Relaxed structures from a DFT study of K on Al's site in AlAs (F-43m)

They can include metastable forms and reference structures, such as a clean host or a free molecule. Learned potentials proposed many of the starting structures, and made any amorphous part.

A periodic cell (Al26As27K, charge +1, net moment 1 μB), relaxed in DD-RSH-CAM:
54
Lattice="-8.5181 0 8.5181 0 8.5181 8.5181 -8.5181 8.5181 0" pbc="T T T"
Al -2.868 0.515 2.848
Al -5.756 3.033 2.818
Al -8.615 5.643 3.097
As -4.279 4.375 4.256
As -7.125 7.17 4.276
As -9.892 10.141 4.372
Al -5.397 0.117 5.376
Al -2.84 3.043 5.742
Al -5.72 5.728 5.703
Al -8.54 8.557 5.704
As -12.716 9.965 7.035
As -7.097 4.229 7.077
As -9.932 7.083 7.073
As -4.293 7.172 7.104
As -7.142 10.019 7.115
As -9.933 13.006 7.194
Al -5.809 2.674 8.477
Al -11.253 2.8 8.458
Al -8.515 5.644 8.489
Al -14.062 5.684 8.49
Al -11.336 8.52 8.476
Al -5.728 8.557 8.511
Al -8.555 11.446 8.528
Al -3.106 5.664 8.61
K -8.601 15.842 8.653
As -15.778 9.823 9.827
As -9.95 4.284 9.929
As -7.1 7.086 9.903
As -12.779 7.172 9.928
As -9.929 9.954 9.902
As -4.392 10.132 9.867
As -12.878 12.563 9.884
As -7.208 12.989 9.911
As -10.683 15.363 10.682
Al -8.476 2.821 11.249
Al -5.726 5.553 11.228
Al -11.354 5.736 11.329
Al -8.502 8.52 11.31
Al -14.276 8.609 11.297
Al -11.384 11.281 11.368
As -12.505 15.354 12.487
As -7.054 9.958 12.689
As -15.611 12.736 12.736
As -9.958 7.176 12.752
As -12.799 9.884 12.786
As -9.896 12.551 12.87
Al -8.519 5.709 14.051
Al -14.19 11.332 14.171
Al -11.251 14.06 14.224
Al -11.309 8.611 14.264
Al -8.488 11.177 14.316
As -15.077 15.355 15.059
As -12.738 12.711 15.598
As -9.823 9.796 15.773

A periodic cell (Al26As27K), relaxed in DD-RSH-CAM:
54
Lattice="-8.5181 0 8.5181 0 8.5181 8.5181 -8.5181 8.5181 0" pbc="T T T"
Al -5.739 3.04 2.787
Al -2.948 0.365 2.925
Al -8.616 5.665 3.043
As -4.268 4.369 4.25
As -7.122 7.167 4.265
As -9.92 10.089 4.34
Al -5.532 0.265 5.519
Al -2.803 3.045 5.723
Al -11.304 5.587 5.721
Al -5.716 5.729 5.696
Al -8.545 8.553 5.697
As -7.103 4.244 7.084
As -9.938 7.098 7.093
As -4.288 7.167 7.101
As -7.132 10.003 7.108
As -12.698 10.053 7.086
As -9.894 13.013 7.158
Al -14.033 5.692 8.424
Al -8.525 5.648 8.506
Al -11.339 8.547 8.49
Al -5.72 8.553 8.521
Al -14.331 11.233 8.533
Al -8.534 11.454 8.513
Al -3.059 5.673 8.602
K -8.566 15.816 8.561
As -15.777 9.771 9.787
As -9.95 4.255 9.931
As -7.111 7.098 9.918
As -12.772 7.166 9.917
As -9.926 9.988 9.909
As -4.364 10.089 9.896
As -12.882 12.627 9.911
As -7.174 13.004 9.878
As -10.609 15.355 10.599
Al -8.476 2.753 11.227
Al -5.737 5.59 11.287
Al -11.339 5.735 11.322
Al -8.506 8.546 11.321
Al -14.269 8.614 11.284
Al -11.387 11.321 11.374
As -7.1 10.047 12.681
As -15.638 12.668 12.691
As -12.708 15.463 12.692
As -9.935 7.167 12.753
As -12.789 9.888 12.773
As -9.925 12.624 12.87
Al -8.437 5.7 14.015
Al -14.184 11.338 14.165
Al -11.302 8.613 14.253
Al -8.547 11.226 14.318
As -15.05 15.414 15.036
As -12.708 12.664 15.621
As -9.803 9.764 15.762
Al -11.241 11.267 16.975

A periodic cell (Al26As27K, charge -1, net moment 1 μB), relaxed in DD-RSH-CAM:
54
Lattice="-8.5181 0 8.5181 0 8.5181 8.5181 -8.5181 8.5181 0" pbc="T T T"
Al -5.707 2.949 2.806
Al -2.899 0.176 2.881
Al -8.575 5.63 2.981
As -4.266 4.337 4.245
As -7.116 7.148 4.246
As -9.926 10.039 4.275
Al -5.62 0.165 5.604
Al -2.823 2.953 5.688
Al -5.708 5.723 5.685
Al -8.54 8.554 5.67
As -7.108 4.265 7.088
As -9.944 7.122 7.087
As -4.271 7.147 7.093
As -12.754 10.037 7.1
As -7.113 9.984 7.092
As -9.916 12.912 7.114
Al -14.071 5.658 8.451
Al -8.524 5.681 8.507
Al -11.36 8.556 8.492
Al -5.692 8.553 8.52
Al -8.527 11.418 8.507
Al -5.794 2.769 8.559
Al -2.996 5.638 8.555
K -8.556 15.987 8.57
As -15.74 9.833 9.819
As -9.945 4.27 9.925
As -7.104 7.12 9.927
As -12.785 7.153 9.918
As -9.939 9.983 9.921
As -4.296 10.037 9.906
As -12.879 12.692 9.929
As -7.132 12.908 9.897
As -10.484 15.243 10.468
Al -8.466 2.786 11.246
Al -11.346 5.729 11.325
Al -5.681 5.686 11.349
Al -14.259 8.62 11.292
Al -8.51 8.554 11.342
Al -11.386 11.36 11.371
As -7.117 10.032 12.736
As -15.622 12.714 12.687
As -9.94 7.153 12.763
As -12.786 9.912 12.77
As -12.776 15.664 12.763
As -9.944 12.687 12.867
Al -8.471 5.664 14.054
Al -11.31 8.617 14.243
Al -14.183 11.367 14.166
Al -11.363 14.201 14.186
Al -8.576 11.277 14.301
As -15.162 15.333 15.142
As -12.7 12.708 15.606
As -9.833 9.819 15.729
Al -11.259 11.296 16.968

A periodic cell (Al26As27K, charge -2), relaxed in DD-RSH-CAM:
54
Lattice="-8.5181 0 8.5181 0 8.5181 8.5181 -8.5181 8.5181 0" pbc="T T T"
Al -0.04 2.85 2.866
As -4.299 4.256 4.22
As -7.134 7.1 4.201
As -10.012 9.889 4.204
Al -2.881 2.81 5.637
Al -5.709 5.691 5.646
Al -8.554 8.508 5.64
Al -0.019 5.682 5.677
As -12.832 9.89 7.026
As -7.111 4.25 7.064
As -9.963 7.075 7.074
As -4.263 7.101 7.066
As -7.126 9.918 7.074
As -9.985 12.77 7.053
Al -5.648 2.853 8.482
Al -8.534 5.651 8.503
Al -2.839 5.686 8.502
Al -11.397 8.508 8.483
Al -5.694 8.491 8.499
Al -8.561 11.352 8.476
K -16.352 8.549 9.188
As -9.974 4.249 9.923
As -12.837 7.098 9.901
As -7.108 7.064 9.929
As -9.962 9.917 9.912
As -4.291 9.934 9.914
As -12.734 12.779 9.858
As -7.152 12.804 9.885
As -10.075 15.538 9.975
As -14.959 10.607 10.597
Al -11.392 5.69 11.327
Al -2.915 8.425 11.315
Al -8.538 8.49 11.344
Al -11.381 11.349 11.347
Al -5.735 11.361 11.303
Al -14.229 14.082 11.327
Al -8.639 14.173 11.331
Al -14.055 8.561 11.499
As -7.124 9.934 12.748
As -12.826 15.552 12.727
As -9.972 7.1 12.773
As -9.935 12.719 12.801
As -15.701 12.775 12.816
As -12.636 9.925 12.919
Al -5.72 8.425 14.12
Al -14.21 11.348 14.171
Al -8.583 11.275 14.246
Al -11.389 14.158 14.164
Al -11.212 8.565 14.343
As -15.575 15.529 15.47
As -12.753 12.716 15.616
As -9.776 9.858 15.781
Al -14.223 14.169 16.913
Al -11.311 11.274 16.972

A periodic cell (Al26As27K, charge -1, net moment 1 μB), relaxed in DD-RSH-CAM:
54
Lattice="-8.5181 0 8.5181 0 8.5181 8.5181 -8.5181 8.5181 0" pbc="T T T"
K -8.398 8.429 0.955
As -9.912 9.903 4.134
As -4.258 4.258 4.203
As -7.122 7.119 4.157
Al -2.813 2.808 5.578
Al -5.692 5.695 5.592
Al -8.521 8.515 5.628
As -7.104 4.279 7.015
As -4.276 7.113 7.023
As -12.756 9.917 6.998
As -9.918 12.755 7.006
As -9.931 7.097 7.062
As -7.103 9.931 7.062
Al -5.633 2.867 8.369
Al -2.91 5.591 8.357
Al -8.504 5.672 8.486
Al -11.357 8.525 8.479
Al -5.685 8.497 8.488
Al -8.533 11.349 8.482
As -9.936 4.27 9.904
As -12.776 7.106 9.898
As -7.1 7.092 9.923
As -9.931 9.925 9.915
As -4.263 9.939 9.882
As -12.775 12.748 9.899
As -7.098 12.783 9.878
As -10.404 15.124 10.238
As -15.087 10.446 10.321
Al -11.34 5.701 11.328
Al -5.691 11.346 11.309
Al -14.199 14.169 11.338
Al -8.468 2.951 11.372
Al -8.51 8.512 11.362
Al -2.953 8.47 11.36
Al -14.05 8.563 11.414
Al -11.35 11.338 11.351
Al -8.551 14.054 11.397
As -9.927 7.101 12.783
As -7.088 9.944 12.767
As -9.929 12.687 12.845
As -15.615 12.836 12.834
As -12.831 15.597 12.81
As -12.67 9.93 12.868
Al -14.173 11.363 14.183
Al -11.364 14.167 14.186
Al -16.967 14.276 14.241
Al -14.263 16.972 14.212
Al -11.226 8.574 14.287
Al -8.562 11.247 14.263
As -12.757 12.76 15.63
As -15.646 15.678 15.663
As -9.818 9.856 15.753
Al -14.214 14.227 16.937
Al -11.298 11.311 16.956

A periodic cell (Al26As27K, charge +1, atomic moments summing to 0.5 μB), relaxed in r2SCAN:
54
Lattice="-8.5181 0 8.5181 0 8.5181 8.5181 -8.5181 8.5181 0" pbc="T T T"
Al -5.746 3.026 2.816
Al -2.883 0.459 2.86
Al -8.616 5.638 3.076
As -4.273 4.371 4.256
As -7.134 7.158 4.273
As -9.907 10.113 4.357
Al -5.443 0.118 5.426
Al -2.832 3.031 5.732
Al -11.261 5.552 5.713
Al -5.72 5.724 5.696
Al -8.536 8.56 5.701
As -12.71 9.969 7.037
As -7.104 4.234 7.076
As -9.93 7.09 7.076
As -4.295 7.158 7.107
As -7.134 10.011 7.114
As -9.922 12.995 7.182
Al -5.787 2.7 8.461
Al -11.265 2.804 8.472
Al -14.064 5.685 8.465
Al -8.51 5.657 8.493
Al -11.334 8.525 8.482
Al -5.719 8.558 8.514
Al -8.545 11.444 8.526
Al -3.09 5.653 8.601
K -8.608 15.878 8.624
As -9.95 4.29 9.921
As -7.096 7.093 9.91
As -12.776 7.159 9.917
As -15.734 9.872 9.858
As -9.923 9.957 9.906
As -4.377 10.113 9.884
As -12.878 12.576 9.896
As -7.194 12.986 9.905
As -10.661 15.354 10.653
Al -5.731 5.561 11.241
Al -8.506 2.825 11.257
Al -11.352 5.738 11.328
Al -8.5 8.525 11.318
Al -14.266 8.579 11.303
Al -11.385 11.277 11.37
As -12.561 15.38 12.544
As -7.054 9.967 12.693
As -15.616 12.713 12.721
As -9.945 7.162 12.753
As -12.801 9.875 12.784
As -9.91 12.568 12.866
Al -8.491 5.7 14.048
Al -14.187 11.331 14.17
Al -11.313 8.588 14.258
Al -8.492 11.198 14.299
As -15.093 15.375 15.077
As -12.732 12.701 15.599
As -9.851 9.835 15.742
